Relaxed structures: ZnTe

In ZnTe, one Zn atom in 18 was replaced by P, Pd or Pb. All runs used one cell of 36 atoms, in which the atoms and the lattice relaxed.

P substituting for Zn in ZnTe (P63mc), 1 in 18, spin-polarized, relaxed in r2SCAN (our DFT code):
{"group": "R3m", "cell": {"a": 12.975, "c": 21.423}, "sites": [["P", "3a", 0, 0, 0.1332], ["Te", "3a", 0, 0, 0.3157], ["Te", "3a", 0, 0, 0.65], ["Te", "3a", 0, 0, 0.9837], ["Te", "9b", 0.0969, 0.5484, 0.8211], ["Te", "9b", 0.1109, 0.2219, 0.4836], ["Te", "9b", 0.111, 0.222, 0.8167], ["Te", "18c", 0.0022, 0.3353, 0.6506], ["Zn", "3a", 0, 0, 0.4399], ["Zn", "3a", 0, 0, 0.7744], ["Zn", "9b", 0.1074, 0.5537, 0.9448], ["Zn", "9b", 0.1085, 0.217, 0.9409], ["Zn", "9b", 0.111, 0.5555, 0.2749], ["Zn", "18c", 0.0035, 0.3355, 0.4405]]}

P substituting for Zn in ZnTe (P63mc), 1 in 18, spin-polarized, relaxed in PBEsol (our DFT code):
{"group": "R3m", "cell": {"a": 12.878, "c": 21.191}, "sites": [["P", "3a", 0, 0, 0.1341], ["Te", "3a", 0, 0, 0.314], ["Te", "3a", 0, 0, 0.65], ["Te", "3a", 0, 0, 0.9873], ["Te", "9b", 0.0962, 0.5481, 0.8203], ["Te", "9b", 0.1106, 0.2213, 0.4832], ["Te", "9b", 0.1107, 0.2214, 0.8174], ["Te", "18c", 0.0022, 0.335, 0.6504], ["Zn", "3a", 0, 0, 0.4386], ["Zn", "3a", 0, 0, 0.7745], ["Zn", "9b", 0.107, 0.5535, 0.9442], ["Zn", "9b", 0.1082, 0.2164, 0.942], ["Zn", "9b", 0.111, 0.222, 0.608], ["Zn", "18c", 0.0043, 0.336, 0.4406]]}

P substituting for Zn in ZnTe (P63mc), 1 in 18, spin-polarized, relaxed in r2SCAN+rVV10 (our DFT code):
{"group": "R3m", "cell": {"a": 12.905, "c": 21.292}, "sites": [["P", "3a", 0, 0, 0.1341], ["Te", "3a", 0, 0, 0.3151], ["Te", "3a", 0, 0, 0.65], ["Te", "3a", 0, 0, 0.9855], ["Te", "9b", 0.096, 0.548, 0.8208], ["Te", "9b", 0.1109, 0.2217, 0.4834], ["Te", "9b", 0.1109, 0.2217, 0.8171], ["Te", "18c", 0.0022, 0.3351, 0.6505], ["Zn", "3a", 0, 0, 0.4394], ["Zn", "3a", 0, 0, 0.7744], ["Zn", "9b", 0.1073, 0.5536, 0.9445], ["Zn", "9b", 0.1083, 0.2166, 0.9414], ["Zn", "9b", 0.1111, 0.2222, 0.608], ["Zn", "18c", 0.0039, 0.3358, 0.4405]]}

P substituting for Zn in ZnTe (P63mc), 1 in 18, spin-polarized, relaxed in HSE06 (our DFT code):
{"group": "R3m", "cell": {"a": 13.032, "c": 21.542}, "sites": [["P", "3a", 0, 0, 0.1325], ["Te", "3a", 0, 0, 0.3162], ["Te", "3a", 0, 0, 0.65], ["Te", "3a", 0, 0, 0.983], ["Te", "9b", 0.0991, 0.5495, 0.8213], ["Te", "9b", 0.111, 0.222, 0.4837], ["Te", "9b", 0.1111, 0.2222, 0.8164], ["Te", "18c", 0.0022, 0.3354, 0.6506], ["Zn", "3a", 0, 0, 0.4404], ["Zn", "3a", 0, 0, 0.7744], ["Zn", "9b", 0.1077, 0.5539, 0.9451], ["Zn", "9b", 0.1084, 0.2168, 0.9406], ["Zn", "9b", 0.111, 0.5555, 0.2751], ["Zn", "18c", 0.003, 0.3353, 0.4405]]}

P substituting for Zn in ZnTe (P63mc), 1 in 18, spin-polarized, relaxed in HISS (our DFT code):
{"group": "R3m", "cell": {"a": 12.949, "c": 21.438}, "sites": [["P", "3a", 0, 0, 0.1322], ["Te", "3a", 0, 0, 0.3166], ["Te", "3a", 0, 0, 0.65], ["Te", "3a", 0, 0, 0.9817], ["Te", "9b", 0.0992, 0.5496, 0.8216], ["Te", "9b", 0.111, 0.5555, 0.4829], ["Te", "9b", 0.1111, 0.2222, 0.4838], ["Te", "18c", 0.0022, 0.3355, 0.6507], ["Zn", "3a", 0, 0, 0.4407], ["Zn", "3a", 0, 0, 0.7744], ["Zn", "9b", 0.1077, 0.5539, 0.9454], ["Zn", "9b", 0.1086, 0.2173, 0.9403], ["Zn", "9b", 0.1109, 0.5555, 0.275], ["Zn", "18c", 0.0027, 0.3352, 0.4405]]}

Pd substituting for Zn in ZnTe (P63mc), 1 in 18, relaxed in r2SCAN (our DFT code):
{"group": "R3m", "cell": {"a": 12.886, "c": 21.386}, "sites": [["Pd", "3a", 0, 0, 0.1081], ["Te", "3a", 0, 0, 0.3184], ["Te", "3a", 0, 0, 0.6513], ["Te", "3a", 0, 0, 0.9838], ["Te", "9b", 0.1098, 0.2196, 0.153], ["Te", "9b", 0.1102, 0.5551, 0.4838], ["Te", "9b", 0.111, 0.5555, 0.1518], ["Te", "18c", 0.0006, 0.3325, 0.9851], ["Zn", "3a", 0, 0, 0.4423], ["Zn", "3a", 0, 0, 0.7752], ["Zn", "9b", 0.1099, 0.5549, 0.9429], ["Zn", "9b", 0.1099, 0.2197, 0.9409], ["Zn", "9b", 0.1104, 0.5552, 0.2763], ["Zn", "18c", 0.0012, 0.3321, 0.1091]]}

Pd substituting for Zn in ZnTe (P63mc), 1 in 18, relaxed in PBEsol (our DFT code):
{"group": "R3m", "cell": {"a": 12.779, "c": 21.21}, "sites": [["Pd", "3a", 0, 0, 0.108], ["Te", "3a", 0, 0, 0.3182], ["Te", "3a", 0, 0, 0.6513], ["Te", "3a", 0, 0, 0.9846], ["Te", "9b", 0.1093, 0.2186, 0.1529], ["Te", "9b", 0.11, 0.555, 0.4837], ["Te", "9b", 0.111, 0.5555, 0.1519], ["Te", "18c", 0.0007, 0.3324, 0.9852], ["Zn", "3a", 0, 0, 0.4422], ["Zn", "3a", 0, 0, 0.7752], ["Zn", "9b", 0.1097, 0.5548, 0.9428], ["Zn", "9b", 0.1097, 0.2195, 0.9407], ["Zn", "9b", 0.1103, 0.5552, 0.2763], ["Zn", "18c", 0.0013, 0.3362, 0.7758]]}

Pd substituting for Zn in ZnTe (P63mc), 1 in 18, relaxed in r2SCAN+rVV10 (our DFT code):
{"group": "R3m", "cell": {"a": 12.806, "c": 21.301}, "sites": [["Pd", "3a", 0, 0, 0.1077], ["Te", "3a", 0, 0, 0.3186], ["Te", "3a", 0, 0, 0.6514], ["Te", "3a", 0, 0, 0.9837], ["Te", "9b", 0.1097, 0.2193, 0.1533], ["Te", "9b", 0.1101, 0.555, 0.4837], ["Te", "9b", 0.1108, 0.5554, 0.1519], ["Te", "18c", 0.0007, 0.3323, 0.9852], ["Zn", "3a", 0, 0, 0.4423], ["Zn", "3a", 0, 0, 0.7751], ["Zn", "9b", 0.1098, 0.5549, 0.943], ["Zn", "9b", 0.1099, 0.2198, 0.9406], ["Zn", "9b", 0.1103, 0.5552, 0.2762], ["Zn", "18c", 0.0013, 0.3319, 0.109]]}

Pd substituting for Zn in ZnTe (P63mc), 1 in 18, relaxed in HSE06 (our DFT code):
{"group": "R3m", "cell": {"a": 12.931, "c": 21.564}, "sites": [["Pd", "3a", 0, 0, 0.7735], ["Te", "3a", 0, 0, 0.3179], ["Te", "3a", 0, 0, 0.6499], ["Te", "3a", 0, 0, 0.9859], ["Te", "9b", 0.1085, 0.217, 0.8204], ["Te", "9b", 0.1102, 0.5551, 0.1502], ["Te", "9b", 0.1108, 0.5554, 0.8186], ["Te", "18c", 0.0007, 0.3322, 0.6519], ["Zn", "3a", 0, 0, 0.1094], ["Zn", "3a", 0, 0, 0.4415], ["Zn", "9b", 0.1098, 0.2197, 0.607], ["Zn", "9b", 0.1103, 0.5551, 0.6101], ["Zn", "9b", 0.1103, 0.5552, 0.9429], ["Zn", "18c", 0.0009, 0.3311, 0.7755]]}

Pb substituting for Zn in ZnTe (P63mc), 1 in 18, relaxed in r2SCAN (our DFT code):
{"group": "R3m", "cell": {"a": 13.058, "c": 21.556}, "sites": [["Pb", "3a", 0, 0, 0.108], ["Te", "3a", 0, 0, 0.3185], ["Te", "3a", 0, 0, 0.6507], ["Te", "3a", 0, 0, 0.9652], ["Te", "9b", 0.0832, 0.5416, 0.8264], ["Te", "9b", 0.1087, 0.5544, 0.4814], ["Te", "9b", 0.1107, 0.5553, 0.1513], ["Te", "18c", 0.0028, 0.3359, 0.6523], ["Zn", "3a", 0, 0, 0.4429], ["Zn", "3a", 0, 0, 0.7754], ["Zn", "9b", 0.1064, 0.5532, 0.6045], ["Zn", "9b", 0.1072, 0.5536, 0.9482], ["Zn", "9b", 0.1108, 0.5554, 0.2756], ["Zn", "18c", 0.0009, 0.3362, 0.1089]]}

Pb substituting for Zn in ZnTe (P63mc), 1 in 18, relaxed in PBEsol (our DFT code):
{"group": "R3m", "cell": {"a": 12.954, "c": 21.365}, "sites": [["Pb", "3a", 0, 0, 0.7751], ["Te", "3a", 0, 0, 0.3174], ["Te", "3a", 0, 0, 0.632], ["Te", "3a", 0, 0, 0.9852], ["Te", "9b", 0.0827, 0.5413, 0.4932], ["Te", "9b", 0.109, 0.5545, 0.1482], ["Te", "9b", 0.1107, 0.5553, 0.8178], ["Te", "18c", 0.003, 0.3357, 0.3188], ["Zn", "3a", 0, 0, 0.1096], ["Zn", "3a", 0, 0, 0.4423], ["Zn", "9b", 0.1061, 0.5531, 0.2714], ["Zn", "9b", 0.1074, 0.5537, 0.6151], ["Zn", "9b", 0.1111, 0.5555, 0.942], ["Zn", "18c", 0.0006, 0.3359, 0.7754]]}

Pb substituting for Zn in ZnTe (P63mc), 1 in 18, relaxed in r2SCAN+rVV10 (our DFT code):
{"group": "R3m", "cell": {"a": 12.978, "c": 21.456}, "sites": [["Pb", "3a", 0, 0, 0.1075], ["Te", "3a", 0, 0, 0.3188], ["Te", "3a", 0, 0, 0.6506], ["Te", "3a", 0, 0, 0.9646], ["Te", "9b", 0.0835, 0.5417, 0.8268], ["Te", "9b", 0.1087, 0.5543, 0.4813], ["Te", "9b", 0.1105, 0.5553, 0.1513], ["Te", "18c", 0.0031, 0.336, 0.6523], ["Zn", "3a", 0, 0, 0.4432], ["Zn", "3a", 0, 0, 0.7753], ["Zn", "9b", 0.1061, 0.553, 0.6043], ["Zn", "9b", 0.1073, 0.5537, 0.9486], ["Zn", "9b", 0.1108, 0.5554, 0.2754], ["Zn", "18c", 0.001, 0.3359, 0.1088]]}

Pb substituting for Zn in ZnTe (P63mc), 1 in 18, relaxed in HSE06 (our DFT code):
{"group": "R3m", "cell": {"a": 13.124, "c": 21.65}, "sites": [["Pb", "3a", 0, 0, 0.7745], ["Te", "3a", 0, 0, 0.3175], ["Te", "3a", 0, 0, 0.632], ["Te", "3a", 0, 0, 0.9852], ["Te", "9b", 0.0842, 0.5421, 0.4927], ["Te", "9b", 0.1088, 0.5544, 0.1481], ["Te", "9b", 0.1109, 0.5554, 0.8181], ["Te", "18c", 0.0027, 0.3357, 0.3188], ["Zn", "3a", 0, 0, 0.1097], ["Zn", "3a", 0, 0, 0.4424], ["Zn", "9b", 0.1065, 0.5532, 0.2713], ["Zn", "9b", 0.1073, 0.5536, 0.6147], ["Zn", "9b", 0.111, 0.5555, 0.9424], ["Zn", "18c", 0.001, 0.3363, 0.7756]]}

Pb substituting for Zn in ZnTe (P63mc), 1 in 18, relaxed in HISS (our DFT code):
{"group": "R3m", "cell": {"a": 13.042, "c": 21.534}, "sites": [["Pb", "3a", 0, 0, 0.7744], ["Te", "3a", 0, 0, 0.3175], ["Te", "3a", 0, 0, 0.6318], ["Te", "3a", 0, 0, 0.9853], ["Te", "9b", 0.0841, 0.5421, 0.4927], ["Te", "9b", 0.1088, 0.5544, 0.1481], ["Te", "9b", 0.1108, 0.5554, 0.8181], ["Te", "18c", 0.0026, 0.3357, 0.3189], ["Zn", "3a", 0, 0, 0.1098], ["Zn", "3a", 0, 0, 0.4422], ["Zn", "9b", 0.1064, 0.5532, 0.2713], ["Zn", "9b", 0.1074, 0.5537, 0.6147], ["Zn", "9b", 0.1109, 0.5554, 0.9424], ["Zn", "18c", 0.0009, 0.3362, 0.7756]]}

Pb substituting for Zn in ZnTe (P63mc), 1 in 18, relaxed in optB88-vdW (CP2K):
{"group": "R3m", "cell": {"a": 13.245, "c": 21.991}, "sites": [["Pb", "3a", 0, 0, 0.7717], ["Te", "3a", 0, 0, 0.3163], ["Te", "3a", 0, 0, 0.6298], ["Te", "3a", 0, 0, 0.9884], ["Te", "9b", 0.0875, 0.5438, 0.4939], ["Te", "9b", 0.1086, 0.5543, 0.1467], ["Te", "9b", 0.1094, 0.5547, 0.8188], ["Te", "18c", 0.001, 0.3305, 0.6527], ["Zn", "3a", 0, 0, 0.1137], ["Zn", "3a", 0, 0, 0.4403], ["Zn", "9b", 0.1058, 0.5529, 0.2683], ["Zn", "9b", 0.1082, 0.5541, 0.9422], ["Zn", "9b", 0.1092, 0.5546, 0.6155], ["Zn", "18c", 0.0022, 0.3352, 0.7762]]}
